Crystal record: V2IrC2 (Cmcm)

The starting structure is that of Cr2IrB2 (Cmcm), with Cr replaced by V, and B replaced by C.

Method
VASP relaxed the atoms and the lattice in PBE, with PBE PAW potentials (C, V_pv, Ir), a 520 eV cutoff, Gaussian smearing of 0.1 eV and 10×10×2 k-points along the computed cell's own vectors. The spins are collinear and spin–orbit coupling is left out, so no moment has an orbital part. An atom's moment is the part within a sphere round it, so the atoms' moments needn't add up to the cell's.

Computing times, on virtual CPUs of a shared Intel Xeon server
Method | k-points | Work | Runs | Total CPU time
PBE (VASP) | 10×10×2 | 1 cell of 20 atoms, relaxed | 17 | 20 h
A total includes any relaxation, mostly from another method's geometry, and further runs for band edges, spin states, other properties or references, whose cells and meshes can differ.

A machine-learned potential finds that the relaxed structure, once disturbed, distorts and gains about 23 meV per atom or more. The PBE formation energy is against the pure elements, each relaxed by the same method, and has no fitted corrections. In a test on known compounds, such values lay typically 0.05 eV per atom from measured enthalpies, and over 0.18 in one case of ten.

Structure
The crystal is orthorhombic (Cmcm). Its 20-atom cell in extended XYZ format, in Å:
20
Lattice="1.5301 -4.8384 0 1.5301 4.8384 0 0 0 13.7598" pbc="T T T"
C 1.53 -2.795 12.193
C 1.53 -2.795 8.447
C 1.53 2.795 1.567
C 1.53 -1.431 11.546
C 1.53 1.431 2.213
C 1.53 -1.431 9.093
C 1.53 2.795 5.313
C 1.53 1.431 4.667
V 1.53 -3.222 6.176
V 1.53 -4.496 3.44
V 1.53 4.496 10.32
V 1.53 2.275 10.32
V 1.53 -2.275 3.44
V 1.53 3.222 7.584
V 1.53 3.222 13.056
V 1.53 -3.222 0.704
Ir 1.53 0.593 12.4
Ir 1.53 0.593 8.24
Ir 1.53 -0.593 5.52
Ir 1.53 -0.593 1.36

Spin moments in μB, in the same order of atoms:
PBE: 0.00 0.00 0.00 0.00 0.00 0.00 0.00 0.00 0.00 0.00 0.00 0.00 0.00 0.00 0.00 0.00 0.00 0.00 0.00 0.00

Results
Net spin moment of the 20-atom cell: PBE gives 0.00 μB
Formation energy: PBE gives 0.047 eV/atom
Volume: PBE gives 10.19 Å³ per atom

In PBE the state given has no atom with a moment of 0.1 μB or more, and no gap or one of under 0.1 eV. Its spins started with sizes of 2.5 μB on V. The crystal was first relaxed from a start with parallel spins, and two other patterns of signs were then tried at that geometry. Both ended with much the same moments as the first. An order that wasn't tried may lie lower. The relaxation kept the symmetry of the atoms and their starting spins. Any distortions of under 0.02 Å were then averaged out.

As the formation energy is positive, the crystal is unstable against its elements in this method.